Relaxed structures: Sn2Ge5Si

In Sn2Ge5Si, every Ge atom was replaced by C or Pb. Each began in the structure of Sn2Ge5Si, and the atoms and the lattice relaxed within its symmetry.

Sn2C5Si (P3m1), unstable to distortion according to a learned potential, relaxed in PBEsol (VASP):
{"group": "P3m1", "cell": {"a": 3.22, "c": 10.865}, "sites": [["C", "1b", "1/3", "2/3", 0.7527], ["C", "1c", "2/3", "1/3", 0.0447], ["C", "1c", "2/3", "1/3", 0.1799], ["C", "1c", "2/3", "1/3", 0.5664], ["C", "1c", "2/3", "1/3", 0.7098], ["Si", "1b", "1/3", "2/3", 0.5184], ["Sn", "1b", "1/3", "2/3", 0.277], ["Sn", "1b", "1/3", "2/3", 0.9511]]}

Sn2Pb5Si (P3m1), unstable to distortion according to a learned potential, relaxed in r2SCAN (VASP):
{"group": "P3m1", "cell": {"a": 4.694, "c": 15.564}, "sites": [["Pb", "1b", "1/3", "2/3", 0.7825], ["Pb", "1c", "2/3", "1/3", 0.0367], ["Pb", "1c", "2/3", "1/3", 0.2293], ["Pb", "1c", "2/3", "1/3", 0.5128], ["Pb", "1c", "2/3", "1/3", 0.7069], ["Si", "1b", "1/3", "2/3", 0.465], ["Sn", "1b", "1/3", "2/3", 0.2963], ["Sn", "1b", "1/3", "2/3", 0.9706]]}

Sn2Pb5Si (P3m1), unstable to distortion according to a learned potential, relaxed in PBEsol (VASP):
{"group": "P3m1", "cell": {"a": 4.666, "c": 15.482}, "sites": [["Pb", "1b", "1/3", "2/3", 0.7825], ["Pb", "1c", "2/3", "1/3", 0.0372], ["Pb", "1c", "2/3", "1/3", 0.2296], ["Pb", "1c", "2/3", "1/3", 0.5114], ["Pb", "1c", "2/3", "1/3", 0.7055], ["Si", "1b", "1/3", "2/3", 0.466], ["Sn", "1b", "1/3", "2/3", 0.2972], ["Sn", "1b", "1/3", "2/3", 0.9705]]}
